Tetragonal Mn2Fe3Pd2Ni3 from first principles

Mn2Fe3Pd2Ni3 was built from Mn2Fe3Co2Ni3 (P4/mmm; itself made from NiFe by substitution) by replacing Co by Pd.

How was it computed?
We optimised the atoms and lattice with plane-wave PBEsol, keeping the symmetry. We then ran the hybrid HSE06 on the result. For comparison we relaxed it with the machine-learned potential PET-OMat-S.

Computing times, on virtual CPUs of a shared AMD EPYC server
Method | k-points | One run
PBEsol | 14×14×2 | 92 s on 1 CPU
HSE06 | 13×13×2 | 51 s on 16 CPUs
HISS | 13×13×2 | 62 s on 16 CPUs
PET-OMat-S | n/a | under 1 s on 1 CPU
PBEsol+DMFT (w2dynamics) | 16×16×2 | not given
One run is the wall time to compute the 10-atom cell from scratch, at fixed geometry with those k-points, plus any analysis of its bands, orbitals and charges, which differs between methods. DMFT's k-points and times are for primitive cells, which can have fewer atoms, and one run covers its bands and all the iterations of its loop.

The formation energy's elemental references include antiferromagnetic fcc Mn. HSE06 tends to make a metal's bands too wide and its moments too large, so a GGA is often nearer to measurement. Bulk Mn2Fe3Pd2Ni3 was computed with parallel spins. At its relaxed geometry under PBEsol, the lower of two antiparallel starts ends within 15 meV per magnetic atom, so the true order is left open.

Where are the atoms?
{"space_group": "P4/mmm (No. 123)", "abc_angstrom": [2.63, 2.63, 17.543], "angles": [90, 90, 90], "sites": [["Mn", "2g", 0, 0, 0.1885], ["Fe", "2g", 0, 0, 0.4062], ["Fe", "1a", 0, 0, 0], ["Pd", "2h", 0.5, 0.5, 0.299], ["Ni", "2h", 0.5, 0.5, 0.0929], ["Ni", "1d", 0.5, 0.5, 0.5]]}

What does the calculation predict?
Property | Method and value
Formation energy (eV/atom) | PBEsol gives 0.021, PET-OMat-S gives −0.044
Spin moment per atom (μB) | PBEsol gives 1.79, HSE06 gives 2.07
Volume per atom (Å³) | PBEsol gives 12.13, PET-OMat-S gives 12.69
Bulk modulus (GPa) | PET-OMat-S gives 166

It has no band gap in PBEsol, and the states at the Fermi level are mainly Fe d, Mn d and Ni d. It has none in HSE06 or HISS either. r2SCAN in a DFT program has no result, as it relaxes the parent to another structure. Dynamical mean-field theory (PBEsol+DMFT in w2dynamics; U = 6.6 eV and J = 0.82 eV on Fe d; U = 6 eV and J = 0.76 eV on Mn d; U = 8.5 eV and J = 0.93 eV on Ni d; U = 5.1 eV and J = 0.7 eV on Pd d) describes the paramagnet at 600 K. Such results depend on U and J. The paramagnet is a bad metal, in which d electrons of Mn and Fe scatter too strongly to form quasiparticles, so it has no mass enhancement. It has unscreened d moments of up to 3.5 μB.

What is known of its stability?
At 0 K, PBEsol finds no imaginary vibration at the zone centre. In PBEsol it is unstable against its elements.